Tetragonal Ta2IrRu5Si4 from first principles

Ta2IrRu5Si4 was built from TaRu3Si2 (P4/mmm) by replacing 16.7% of the Ru by Ir in an ordered pattern.

Method
We optimised the atoms and lattice with plane-wave r2SCAN in our DFT code, keeping the symmetry. For comparison we relaxed it with the hybrid HISS (our DFT code), the machine-learned potential MACE-MPA-0 and OFR2 (VASP).

Computing times, on virtual CPUs of a shared AMD EPYC server
Method | k-points | One run
r2SCAN (our DFT code) | 7×7×7 | 56 s on 1 CPU
OFR2 (VASP) | 7×7×7 | not given
HISS (our DFT code) | 7×7×7 | 51 s on 8 CPUs
MACE-MPA-0 | n/a | under 1 s on 1 CPU
One run is the wall time to compute the 12-atom cell from scratch, at fixed geometry with those k-points, plus any analysis of its bands, orbitals and charges, which differs between methods.

HISS tends to make a metal's bands too wide and its moments too large, so a GGA is often nearer to measurement. HISS is a doubly range-separated hybrid on PBE, with exact exchange only at middle range. OFR2 is an orbital-free form of r2SCAN, made for metals, which takes the density's Laplacian in place of the kinetic energy density. The density of states is a broadened average over interpolated bands, and can be 20% or more from the value at the Fermi level itself.

Structure
data_Ta2IrRu5Si4
_symmetry_space_group_name_H-M 'I4/mmm'
_symmetry_Int_Tables_number 139
_cell_length_a 4.106
_cell_length_b 4.106
_cell_length_c 19.26
_cell_angle_alpha 90
_cell_angle_beta 90
_cell_angle_gamma 90
loop_
_atom_site_label
_atom_site_fract_x
_atom_site_fract_y
_atom_site_fract_z
Si1 0 0.5 0.081
Ir1 0 0 0.5
Ru1 0 0 0
Ru2 0 0 0.3504
Ru3 0 0 0.1497
Ta1 0 0.5 0.25

Properties
Property | r2SCAN | HISS | MACE-MPA-0 | OFR2
Formation energy (eV/atom) | −0.580 | n/a | −0.571 | −0.522
Volume per atom (Å³) | 13.53 | 13.23 | 13.81 | 13.47
Bulk modulus (GPa) | 278 | n/a | 285 | n/a
Density of states within 0.4 eV of E_F (states/eV per atom) | 0.48 | 0.37 | n/a | 0.50
Shear modulus (GPa) | 107 | n/a | 96 | n/a
Debye temperature from elasticity (K) | 419 | n/a | 398 | n/a

It has no band gap in r2SCAN, and the states at the Fermi level are mainly Ru d and Ta d. It has none in HISS either.

Stability
At 0 K, PBEsol in our DFT code finds no imaginary vibration at the zone centre. Its r2SCAN energy of mixing from TaRu3Si2 and TaIr3Si2 in the P4/mmm structure is −7 meV/atom.